Relaxed structures: TaRhNi4

In TaRhNi4, a fraction x of the Ni atoms was replaced by Cu. Every composition used one cell of 6 atoms with 4 of these sites, and the atoms and the lattice relaxed.

TaRhNi4 (F-43m), relaxed in rev-vdW-DF2 (VASP):
{"group": "F-43m", "cell": {"a": 6.611}, "sites": [["Ni", "16e", 0.1244, 0.1244, 0.3756], ["Rh", "4d", 0.25, 0.25, 0.75], ["Ta", "4a", 0, 0, 0]]}

TaRhNi4 (F-43m), relaxed in rMS-RPBEl (VASP):
{"group": "F-43m", "cell": {"a": 6.591}, "sites": [["Ni", "16e", 0.1244, 0.1244, 0.3756], ["Rh", "4d", 0.25, 0.25, 0.75], ["Ta", "4a", 0, 0, 0]]}

TaRhNi4 (F-43m), relaxed in r2SCAN+rVV10 (our DFT code):
{"group": "F-43m", "cell": {"a": 6.567}, "sites": [["Ni", "16e", 0.1244, 0.1244, 0.3756], ["Rh", "4d", 0.25, 0.25, 0.75], ["Ta", "4a", 0, 0, 0]]}

TaRhNi4 (F-43m), relaxed in optB88-vdW (SIESTA):
{"group": "F-43m", "cell": {"a": 6.652}, "sites": [["Ni", "16e", 0.1246, 0.1246, 0.3754], ["Rh", "4d", 0.25, 0.25, 0.75], ["Ta", "4a", 0, 0, 0]]}

TaRhCuNi3 (R3m), relaxed in PBEsol (our DFT code):
{"group": "R3m", "cell": {"a": 4.672, "c": 11.384}, "sites": [["Cu", "3a", 0, 0, 0.3761], ["Ni", "9b", 0.167, 0.3341, 0.2088], ["Rh", "3a", 0, 0, 0.7499], ["Ta", "3a", 0, 0, 0.9975]]}

TaRhCuNi3 (R3m), relaxed in rMS-RPBEl (VASP):
{"group": "R3m", "cell": {"a": 4.687, "c": 11.437}, "sites": [["Cu", "3a", 0, 0, 0.6238], ["Ni", "9b", 0.0007, 0.5004, 0.1244], ["Rh", "3a", 0, 0, 0.2501], ["Ta", "3a", 0, 0, 0.0028]]}

TaRhCuNi3 (R3m), relaxed in r2SCAN+rVV10 (our DFT code):
{"group": "R3m", "cell": {"a": 4.671, "c": 11.391}, "sites": [["Cu", "3a", 0, 0, 0.3762], ["Ni", "9b", 0.167, 0.334, 0.2089], ["Rh", "3a", 0, 0, 0.7499], ["Ta", "3a", 0, 0, 0.9974]]}

TaRhCu2Ni2 (Imm2), relaxed in rev-vdW-DF2 (VASP):
{"group": "Imm2", "cell": {"a": 4.697, "b": 4.748, "c": 6.662}, "sites": [["Cu", "4c", 0.2486, 0, 0.6232], ["Ni", "4d", 0, 0.2503, 0.3729], ["Rh", "2b", 0, 0.5, 0.7515], ["Ta", "2a", 0, 0, 0.0063]]}

TaRhCu2Ni2 (Imm2), relaxed in rMS-RPBEl (VASP):
{"group": "Imm2", "cell": {"a": 4.684, "b": 4.724, "c": 6.64}, "sites": [["Cu", "4c", 0.2487, 0, 0.3768], ["Ni", "4d", 0, 0.2499, 0.627], ["Rh", "2b", 0, 0.5, 0.2484], ["Ta", "2a", 0, 0, 0.9939]]}

TaRhCu2Ni2 (Imm2), relaxed in r2SCAN+rVV10 (our DFT code):
{"group": "Imm2", "cell": {"a": 4.666, "b": 4.709, "c": 6.616}, "sites": [["Cu", "4c", 0.2485, 0, 0.6233], ["Ni", "4d", 0, 0.2501, 0.373], ["Rh", "2b", 0, 0.5, 0.7517], ["Ta", "2a", 0, 0, 0.0058]]}

TaRhCu2Ni2 (Imm2), relaxed in optB88-vdW (SIESTA):
{"group": "Imm2", "cell": {"a": 4.725, "b": 4.783, "c": 6.705}, "sites": [["Cu", "4c", 0.2485, 0, 0.3768], ["Ni", "4d", 0, 0.2505, 0.6274], ["Rh", "2b", 0, 0.5, 0.2487], ["Ta", "2a", 0, 0, 0.9928]]}

TaRhCu3Ni (R3m), relaxed in PBEsol (our DFT code):
{"group": "R3m", "cell": {"a": 4.701, "c": 11.536}, "sites": [["Cu", "9b", 0.1673, 0.3345, 0.2076], ["Ni", "3a", 0, 0, 0.374], ["Rh", "3a", 0, 0, 0.7521], ["Ta", "3a", 0, 0, 0.0011]]}

TaRhCu3Ni (R3m), relaxed in rMS-RPBEl (VASP):
{"group": "R3m", "cell": {"a": 4.72, "c": 11.568}, "sites": [["Cu", "9b", 0.1673, 0.3345, 0.2076], ["Ni", "3a", 0, 0, 0.3741], ["Rh", "3a", 0, 0, 0.752], ["Ta", "3a", 0, 0, 0.001]]}

TaRhCu3Ni (R3m), relaxed in r2SCAN+rVV10 (our DFT code):
{"group": "R3m", "cell": {"a": 4.704, "c": 11.53}, "sites": [["Cu", "9b", 0.1673, 0.3346, 0.2076], ["Ni", "3a", 0, 0, 0.3739], ["Rh", "3a", 0, 0, 0.7522], ["Ta", "3a", 0, 0, 0.001]]}

TaRhCu4 (F-43m), relaxed in rev-vdW-DF2 (VASP):
{"group": "F-43m", "cell": {"a": 6.737}, "sites": [["Cu", "16e", 0.1247, 0.1247, 0.3753], ["Rh", "4d", 0.25, 0.25, 0.75], ["Ta", "4a", 0, 0, 0]]}

TaRhCu4 (F-43m), relaxed in rMS-RPBEl (VASP):
{"group": "F-43m", "cell": {"a": 6.705}, "sites": [["Cu", "16e", 0.1247, 0.1247, 0.6247], ["Rh", "4c", 0.25, 0.25, 0.25], ["Ta", "4a", 0, 0, 0]]}

TaRhCu4 (F-43m), relaxed in r2SCAN+rVV10 (our DFT code):
{"group": "F-43m", "cell": {"a": 6.684}, "sites": [["Cu", "16e", 0.1247, 0.1247, 0.6247], ["Rh", "4c", 0.25, 0.25, 0.25], ["Ta", "4a", 0, 0, 0]]}
